V2Ni10AsP (I4/mmm)

This crystal was built from VPd5As (P4/mmm) by replacing Pd by Ni, then replacing 50% of the As by P in an ordered pattern.

We optimised the atoms and lattice with plane-wave r2SCAN in our DFT code, keeping the symmetry. We then ran the hybrid HSE06 (our DFT code) on the result. For comparison we relaxed it with PBEsol (VASP).

Computing times, on virtual CPUs of a shared AMD EPYC server
Method | k-points | One run
r2SCAN (our DFT code) | 7×7×7 | 2 min on 2 CPUs
r2SCAN (VASP) | 7×7×7 | not given
PBEsol (VASP) | 7×7×7 | not given
r2SCAN (our DFT code, second run) | 7×7×7 | 82 s on 2 CPUs
HSE06 (our DFT code) | 7×7×7 | 3.3 min on 16 CPUs
HSE12 (our DFT code) | 7×7×7 | 3.6 min on 16 CPUs
PBEsol+DMFT (w2dynamics) | 8×8×8 | not given
One run is the wall time to compute the 14-atom cell from scratch, at fixed geometry with those k-points, plus any analysis of its bands, orbitals and charges, which differs between methods. DMFT's k-points and times are for primitive cells, which can have fewer atoms, and one run covers its bands and all the iterations of its loop.

r2SCAN tends to overstate a metal's moments. The formation energy's elemental references include orthorhombic P. HSE06 tends to make a metal's bands too wide and its moments too large, so a GGA is often nearer to measurement. The density of states is a broadened average over interpolated bands, and can be 20% or more from the value at the Fermi level itself. Bulk V2Ni10AsP was computed with parallel spins. At its relaxed geometry under PBEsol, one antiparallel start ends within 15 meV per magnetic atom, so the true order is left open. That test may not hold for r2SCAN, which finds much larger moments.

{"space_group": "I4/mmm (No. 139)", "abc_angstrom": [5.074, 5.074, 12.677], "angles": [90, 90, 90], "sites": [["V", "4d", 0, 0.5, 0.25], ["P", "2b", 0, 0, 0.5], ["As", "2a", 0, 0, 0], ["Ni", "4e", 0, 0, 0.2478], ["Ni", "16m", 0.2553, 0.2553, 0.1105]]}

At 0 K, the machine-learned potential MACE-MPA-0 finds no imaginary vibration in a supercell of 56 atoms. Its r2SCAN energy of mixing from VNi5As and VNi5P in the P4/mmm structure is +9 meV/atom.

Formation energy (eV/atom): r2SCAN gives −0.235, PBEsol gives −0.262
Spin moment per atom (μB): r2SCAN gives 0.24, HSE06 gives 0.29, PBEsol gives 0.13
Volume per atom (Å³): r2SCAN gives 11.66, PBEsol gives 11.51
Density of states within 0.4 eV of E_F (states/eV per atom): r2SCAN gives 0.73, HSE06 gives 0.28, PBEsol gives 0.99

It has no band gap in r2SCAN, and the states at the Fermi level are mainly Ni d and V d. It has none in HSE06 or HSE12 either. Dynamical mean-field theory (PBEsol+DMFT in w2dynamics; U = 8.5 eV and J = 0.93 eV on Ni d; U = 4.9 eV and J = 0.64 eV on V d; a static U of 2 eV on As p and 2 eV on P p) describes the paramagnet at 600 K. Such results depend on U and J, and some true Mott insulators stay metals. The paramagnet is a Fermi liquid. It has a mass enhancement of 1.7 and unscreened d moments of up to 1.0 μB.